Relaxed structures: MnCoPd3Pt3

The amount of Cu in MnCoPd3Pt3 was varied, by putting it in place of one Pd atom (next to 4 Co, 4 Pd and 4 Pt) in cells of 32 and 16 atoms. In each cell the atoms and the lattice relaxed.

MnCoPd3Pt3 (P-4m2), spin-polarized, relaxed in PBEsol (VASP):
{"group": "P-4m2", "cell": {"a": 3.841, "c": 7.665}, "sites": [["Co", "1d", 0, 0, 0.5], ["Mn", "1a", 0, 0, 0], ["Pd", "1c", 0.5, 0.5, 0.5], ["Pd", "2g", 0, 0.5, 0.2534], ["Pt", "1b", 0.5, 0.5, 0], ["Pt", "2g", 0, 0.5, 0.7455]]}

Cu substituting for Pd (next to 4 Co, 4 Pd and 4 Pt) in MnCoPd3Pt3 (P-4m2), 8.33% Cu, spin-polarized, relaxed in PBEsol (VASP):
{"group": "I-4m2", "cell": {"a": 7.675, "c": 15.26}, "sites": [["Co", "8h", 0.2497, 0.2503, 0.75], ["Cu", "2c", 0, 0.5, 0.25], ["Mn", "8g", 0.2498, 0.2498, 0], ["Pd", "2d", 0, 0.5, 0.75], ["Pd", "4e", 0, 0, 0.2502], ["Pd", "8i", 0, 0.2493, 0.8735], ["Pd", "8i", 0, 0.2522, 0.371], ["Pt", "2a", 0, 0, 0], ["Pt", "2b", 0, 0, 0.5], ["Pt", "4f", 0, 0.5, 0.0008], ["Pt", "8i", 0, 0.2495, 0.6267], ["Pt", "8i", 0, 0.2524, 0.1301]]}

Cu substituting for Pd (next to 4 Co, 4 Pd and 4 Pt) in MnCoPd3Pt3 (P-4m2), 16.7% Cu, spin-polarized, relaxed in PBEsol (VASP):
{"group": "I-42m", "cell": {"a": 5.424, "c": 15.182}, "sites": [["Co", "4c", 0, 0.5, 0], ["Cu", "2a", 0, 0, 0], ["Mn", "4d", 0, 0.5, 0.25], ["Pd", "2b", 0, 0, 0.5], ["Pd", "8i", 0.2482, 0.2482, 0.1213], ["Pt", "4e", 0, 0, 0.2505], ["Pt", "8i", 0.2477, 0.2477, 0.8795]]}
